Relaxed structures: CaCoSi

In CaCoSi, one Co atom in 8 was replaced by Mn, Rh or Au. All runs used one cell of 24 atoms, in which the atoms and the lattice relaxed.

CaCoSi (P4/nmm), relaxed in r2SCAN:
{"group": "P4/nmm", "origin": 2, "cell": {"a": 3.864, "c": 7.694}, "sites": [["Ca", "2c", 0.25, 0.25, 0.3126], ["Co", "2a", 0.25, 0.75, 0], ["Si", "2c", 0.25, 0.25, 0.8485]]}

CaCoSi (P4/nmm), relaxed in r2SCAN+rVV10:
{"group": "P4/nmm", "origin": 2, "cell": {"a": 3.864, "c": 7.504}, "sites": [["Ca", "2c", 0.25, 0.25, 0.3163], ["Co", "2a", 0.25, 0.75, 0], ["Si", "2c", 0.25, 0.25, 0.8441]]}

CaCoSi (P4/nmm), relaxed in HSE06:
{"group": "P4/nmm", "origin": 2, "cell": {"a": 3.873, "c": 7.635}, "sites": [["Ca", "2c", 0.25, 0.25, 0.3113], ["Co", "2a", 0.25, 0.75, 0], ["Si", "2c", 0.25, 0.25, 0.853]]}

Mn substituting for Co in CaCoSi (P4/nmm), 1 in 8, relaxed in r2SCAN:
{"group": "I-4m2", "cell": {"a": 7.926, "c": 13.983}, "sites": [["Ca", "8i", 0, 0.2502, 0.8401], ["Ca", "8i", 0, 0.251, 0.3402], ["Co", "2b", 0, 0, 0.5], ["Co", "4f", 0, 0.5, 0.5012], ["Co", "8g", 0.2478, 0.2478, 0.5], ["Mn", "2a", 0, 0, 0], ["Si", "8i", 0, 0.2487, 0.5823], ["Si", "8i", 0, 0.2494, 0.0818]]}

Mn substituting for Co in CaCoSi (P4/nmm), 1 in 8, relaxed in PBEsol:
{"group": "I-4m2", "cell": {"a": 7.866, "c": 13.87}, "sites": [["Ca", "8i", 0, 0.2497, 0.8386], ["Ca", "8i", 0, 0.2507, 0.3387], ["Co", "2b", 0, 0, 0.5], ["Co", "4f", 0, 0.5, 0.5013], ["Co", "8g", 0.2483, 0.2483, 0.5], ["Mn", "2a", 0, 0, 0], ["Si", "8i", 0, 0.2488, 0.5832], ["Si", "8i", 0, 0.2502, 0.0833]]}

Mn substituting for Co in CaCoSi (P4/nmm), 1 in 8, relaxed in r2SCAN+rVV10:
{"group": "I-4m2", "cell": {"a": 7.924, "c": 13.77}, "sites": [["Ca", "8i", 0, 0.2503, 0.8389], ["Ca", "8i", 0, 0.2509, 0.339], ["Co", "2b", 0, 0, 0.5], ["Co", "4f", 0, 0.5, 0.5012], ["Co", "8g", 0.2478, 0.2478, 0.5], ["Mn", "2a", 0, 0, 0], ["Si", "8i", 0, 0.2486, 0.5836], ["Si", "8i", 0, 0.2494, 0.0831]]}

Mn substituting for Co in CaCoSi (P4/nmm), 1 in 8, relaxed in HSE06:
{"group": "I-4m2", "cell": {"a": 7.939, "c": 13.952}, "sites": [["Ca", "8i", 0, 0.2511, 0.8411], ["Ca", "8i", 0, 0.2511, 0.3408], ["Co", "2b", 0, 0, 0.5], ["Co", "4f", 0, 0.5, 0.5006], ["Co", "8g", 0.2467, 0.2467, 0.5], ["Mn", "2a", 0, 0, 0], ["Si", "8i", 0, 0.2475, 0.0782], ["Si", "8i", 0, 0.2482, 0.5796]]}

Rh substituting for Co in CaCoSi (P4/nmm), 1 in 8, relaxed in r2SCAN:
{"group": "I-4m2", "cell": {"a": 7.798, "c": 15.112}, "sites": [["Ca", "8i", 0, 0.2469, 0.3418], ["Ca", "8i", 0, 0.2523, 0.8428], ["Co", "2b", 0, 0, 0.5], ["Co", "4f", 0, 0.5, 0.5008], ["Co", "8g", 0.2488, 0.2488, 0.5], ["Rh", "2a", 0, 0, 0], ["Si", "8i", 0, 0.2494, 0.577], ["Si", "8i", 0, 0.2586, 0.0794]]}

Rh substituting for Co in CaCoSi (P4/nmm), 1 in 8, relaxed in PBEsol:
{"group": "I-4m2", "cell": {"a": 7.8, "c": 14.313}, "sites": [["Ca", "8i", 0, 0.247, 0.3378], ["Ca", "8i", 0, 0.2522, 0.8387], ["Co", "2b", 0, 0, 0.5], ["Co", "4f", 0, 0.5, 0.5007], ["Co", "8g", 0.2491, 0.2491, 0.5], ["Rh", "2a", 0, 0, 0], ["Si", "8i", 0, 0.2496, 0.5821], ["Si", "8i", 0, 0.2585, 0.085]]}

Rh substituting for Co in CaCoSi (P4/nmm), 1 in 8, relaxed in r2SCAN+rVV10:
{"group": "I-4m2", "cell": {"a": 7.821, "c": 14.537}, "sites": [["Ca", "8i", 0, 0.2469, 0.3392], ["Ca", "8i", 0, 0.2522, 0.8402], ["Co", "2b", 0, 0, 0.5], ["Co", "4f", 0, 0.5, 0.5006], ["Co", "8g", 0.2489, 0.2489, 0.5], ["Rh", "2a", 0, 0, 0], ["Si", "8i", 0, 0.2497, 0.5804], ["Si", "8i", 0, 0.2585, 0.0831]]}

Rh substituting for Co in CaCoSi (P4/nmm), 1 in 8, relaxed in HSE06:
{"group": "I-4m2", "cell": {"a": 7.805, "c": 15.094}, "sites": [["Ca", "8i", 0, 0.247, 0.3427], ["Ca", "8i", 0, 0.2525, 0.8435], ["Co", "2b", 0, 0, 0.5], ["Co", "4f", 0, 0.5, 0.5012], ["Co", "8g", 0.249, 0.249, 0.5], ["Rh", "2a", 0, 0, 0], ["Si", "8i", 0, 0.2493, 0.5744], ["Si", "8i", 0, 0.259, 0.0769]]}

Au substituting for Co in CaCoSi (P4/nmm), 1 in 8, relaxed in r2SCAN:
{"group": "I-4m2", "cell": {"a": 7.784, "c": 15.091}, "sites": [["Au", "2a", 0, 0, 0], ["Ca", "8i", 0, 0.2405, 0.3385], ["Ca", "8i", 0, 0.2547, 0.8419], ["Co", "2b", 0, 0, 0.5], ["Co", "4f", 0, 0.5, 0.0018], ["Co", "8g", 0.2481, 0.2481, 0], ["Si", "8i", 0, 0.2517, 0.576], ["Si", "8i", 0, 0.2683, 0.0888]]}

Au substituting for Co in CaCoSi (P4/nmm), 1 in 8, relaxed in PBEsol:
{"group": "I-4m2", "cell": {"a": 7.757, "c": 14.625}, "sites": [["Au", "2a", 0, 0, 0], ["Ca", "8i", 0, 0.2408, 0.336], ["Ca", "8i", 0, 0.2545, 0.8391], ["Co", "2b", 0, 0, 0.5], ["Co", "4f", 0, 0.5, 0.0016], ["Co", "8g", 0.2478, 0.2478, 0], ["Si", "8i", 0, 0.2515, 0.5792], ["Si", "8i", 0, 0.2683, 0.092]]}

Au substituting for Co in CaCoSi (P4/nmm), 1 in 8, relaxed in r2SCAN+rVV10:
{"group": "I-4m2", "cell": {"a": 7.781, "c": 14.804}, "sites": [["Au", "2a", 0, 0, 0], ["Ca", "8i", 0, 0.2406, 0.3372], ["Ca", "8i", 0, 0.2547, 0.8405], ["Co", "2b", 0, 0, 0.5], ["Co", "4f", 0, 0.5, 0.002], ["Co", "8g", 0.248, 0.248, 0], ["Si", "8i", 0, 0.2518, 0.5776], ["Si", "8i", 0, 0.2681, 0.0908]]}

Au substituting for Co in CaCoSi (P4/nmm), 1 in 8, relaxed in HSE06:
{"group": "I-4m2", "cell": {"a": 7.777, "c": 15.114}, "sites": [["Au", "2a", 0, 0, 0], ["Ca", "8i", 0, 0.2406, 0.3392], ["Ca", "8i", 0, 0.255, 0.8424], ["Co", "2b", 0, 0, 0.5], ["Co", "4f", 0, 0.5, 0.0013], ["Co", "8g", 0.2479, 0.2479, 0], ["Si", "8i", 0, 0.2517, 0.5737], ["Si", "8i", 0, 0.2694, 0.0869]]}
